Relaxed structures: SiC

In SiC, a fraction x of the C atoms was replaced by Ge. Every composition used one cell of 8 atoms with 4 of these sites, and the atoms and the lattice relaxed.

SiC (F-43m), relaxed in HSE12s (our DFT code):
{"group": "F-43m", "cell": {"a": 4.338}, "sites": [["C", "4c", 0.25, 0.25, 0.25], ["Si", "4a", 0, 0, 0]]}

Si4GeC3 (P-43m), relaxed in AM05 (VASP):
{"group": "P-43m", "cell": {"a": 4.658}, "sites": [["C", "3c", 0, 0.5, 0.5], ["Ge", "1a", 0, 0, 0], ["Si", "4e", 0.2739, 0.2739, 0.7261]]}

Si4GeC3 (P-43m), relaxed in TM (VASP):
{"group": "P-43m", "cell": {"a": 4.641}, "sites": [["C", "3c", 0, 0.5, 0.5], ["Ge", "1a", 0, 0, 0], ["Si", "4e", 0.2735, 0.2735, 0.7266]]}

Si4GeC3 (P-43m), relaxed in HSE06 (our DFT code):
{"group": "P-43m", "cell": {"a": 4.655}, "sites": [["C", "3c", 0, 0.5, 0.5], ["Ge", "1a", 0, 0, 0], ["Si", "4e", 0.2719, 0.2719, 0.7281]]}

Si4GeC3 (P-43m), relaxed in HSE12s (our DFT code):
{"group": "P-43m", "cell": {"a": 4.645}, "sites": [["C", "3c", 0, 0.5, 0.5], ["Ge", "1a", 0, 0, 0], ["Si", "4e", 0.2719, 0.2719, 0.7281]]}

Si2GeC (P-4m2), relaxed in AM05 (VASP):
{"group": "P-4m2", "cell": {"a": 3.422, "c": 5.111}, "sites": [["C", "1a", 0, 0, 0], ["Ge", "1c", 0.5, 0.5, 0.5], ["Si", "2g", 0, 0.5, 0.1924]]}

Si2GeC (P-4m2), relaxed in TM (VASP):
{"group": "P-4m2", "cell": {"a": 3.418, "c": 5.059}, "sites": [["C", "1a", 0, 0, 0], ["Ge", "1c", 0.5, 0.5, 0.5], ["Si", "2g", 0, 0.5, 0.1946]]}

Si2GeC (P-4m2), relaxed in LAK (VASP):
{"group": "P-4m2", "cell": {"a": 3.493, "c": 5.1}, "sites": [["C", "1a", 0, 0, 0], ["Ge", "1c", 0.5, 0.5, 0.5], ["Si", "2g", 0, 0.5, 0.2008]]}

Si2GeC (P-4m2), relaxed in HSE06 (our DFT code):
{"group": "P-4m2", "cell": {"a": 3.453, "c": 5.046}, "sites": [["C", "1a", 0, 0, 0], ["Ge", "1c", 0.5, 0.5, 0.5], ["Si", "2g", 0, 0.5, 0.1991]]}

Si2GeC (P-4m2), relaxed in HSE12s (our DFT code):
{"group": "P-4m2", "cell": {"a": 3.446, "c": 5.041}, "sites": [["C", "1a", 0, 0, 0], ["Ge", "1c", 0.5, 0.5, 0.5], ["Si", "2g", 0, 0.5, 0.1988]]}

Si2GeC (P-4m2), relaxed in LDA (CP2K):
{"group": "P-4m2", "cell": {"a": 3.402, "c": 5.023}, "sites": [["C", "1a", 0, 0, 0], ["Ge", "1c", 0.5, 0.5, 0.5], ["Si", "2g", 0, 0.5, 0.1972]]}

Si4Ge3C (P-43m), relaxed in AM05 (VASP):
{"group": "P-43m", "cell": {"a": 5.249}, "sites": [["C", "1a", 0, 0, 0], ["Ge", "3c", 0, 0.5, 0.5], ["Si", "4e", 0.2211, 0.2211, 0.7789]]}

Si4Ge3C (P-43m), relaxed in TM (VASP):
{"group": "P-43m", "cell": {"a": 5.216}, "sites": [["C", "1a", 0, 0, 0], ["Ge", "3c", 0, 0.5, 0.5], ["Si", "4e", 0.2216, 0.2216, 0.7784]]}

Si4Ge3C (P-43m), relaxed in HSE06 (our DFT code):
{"group": "P-43m", "cell": {"a": 5.241}, "sites": [["C", "1a", 0, 0, 0], ["Ge", "3c", 0, 0.5, 0.5], ["Si", "4e", 0.2222, 0.2222, 0.7778]]}

Si4Ge3C (P-43m), relaxed in HSE12s (our DFT code):
{"group": "P-43m", "cell": {"a": 5.235}, "sites": [["C", "1a", 0, 0, 0], ["Ge", "3c", 0, 0.5, 0.5], ["Si", "4e", 0.222, 0.222, 0.778]]}

SiGe (F-43m), relaxed in TM (VASP):
{"group": "F-43m", "cell": {"a": 5.52}, "sites": [["Ge", "4c", 0.25, 0.25, 0.25], ["Si", "4a", 0, 0, 0]]}

SiGe (F-43m), relaxed in HSE12s (our DFT code):
{"group": "F-43m", "cell": {"a": 5.547}, "sites": [["Ge", "4c", 0.25, 0.25, 0.25], ["Si", "4a", 0, 0, 0]]}
